AgCdSbS4 (P1)

AgCdSbS4 was built from NaCdPS4 (I-4) by replacing Na by Ag, then replacing P by Sb, then rearranging the Ag and Sb atoms into a pattern of space group P1.

r2SCAN: meta-GGA DFT (VASP), gave the structure
PBEsol: plane-wave DFT (VASP), relaxed for itself

Computing times, on virtual CPUs of a shared Intel Xeon server
Method | k-points | One run
r2SCAN (VASP) | 3×3×3 | not given
r2SCAN (GPAW) | 3×3×3 | 20 min on 8 CPUs
PBEsol (VASP) | 3×3×3 | not given
r2SCAN50 (VASP) | 2×2×2 | not given
One run is the wall time to compute the 21-atom cell from scratch, at fixed geometry with those k-points, plus any analysis of its bands, orbitals and charges, which differs between methods.

An atom moved by 1.7 Å as the cell relaxed, so its bonds may not be those that it was built with. Spin-orbit coupling is left out of the properties listed below, though the crystal holds Sb. The formation energy's elemental references include the S8 molecule. In r2SCAN another ordering, of space group C2, lies 81 meV/atom lower.

Property | Method and value
Band gap (eV) | r2SCAN gives 0.97, PBEsol gives 0.63
Formation energy (eV/atom) | r2SCAN gives −0.241, PBEsol gives −0.135
Volume per atom (Å³) | r2SCAN gives 26.12, PBEsol gives 24.73
Harmonic-mean electron mass (m_e) | r2SCAN gives 0.398, PBEsol gives 0.291

In r2SCAN the gap is nearly direct in this ordered cell; the valence edge is mainly S p and Ag d. r2SCAN50 typically makes a semiconductor's gap 2.2 eV too wide. The hybrid r2SCAN50 in the program VASP disagrees on the band gap, giving 3.74 eV. EV93 in the program VASP disagrees on the harmonic-mean electron mass, giving 0.581 m_e. The hybrid HSE06 in the program VASP has no result, as its relaxation didn't settle in 28 steps. The machine-learned potential MACE-MPA-0 has no result, as it relaxes the crystal to another structure.

The crystal is triclinic (P1). Its primitive cell in POSCAR format:
AgCdSbS4
1.0
-2.9525 3.0902 5.0574
2.8923 -3.2681 5.1247
11.3876 6.0547 -0.1652
Ag Sb S Cd
3 3 12 3
Direct
0.0122 0.0131 0.9855
0.3429 0.6686 0.668
0.0288 0.4771 0.2032
0.5148 0.188 0.271
0.4211 0.1273 0.8288
0.7703 0.7482 0.5128
0.0415 0.6493 0.0283
0.4545 0.2883 0.659
0.8539 0.9676 0.3653
0.3141 0.0083 0.1559
0.518 0.7708 0.84
0.893 0.4166 0.4919
0.2912 0.3386 0.3755
0.6279 0.2286 0.9713
0.954 0.818 0.6721
0.6392 0.4772 0.1963
0.0732 0.267 0.8383
0.4046 0.8311 0.4818
0.394 0.5643 0.994
0.8489 0.2086 0.6654
0.3519 0.6933 0.2956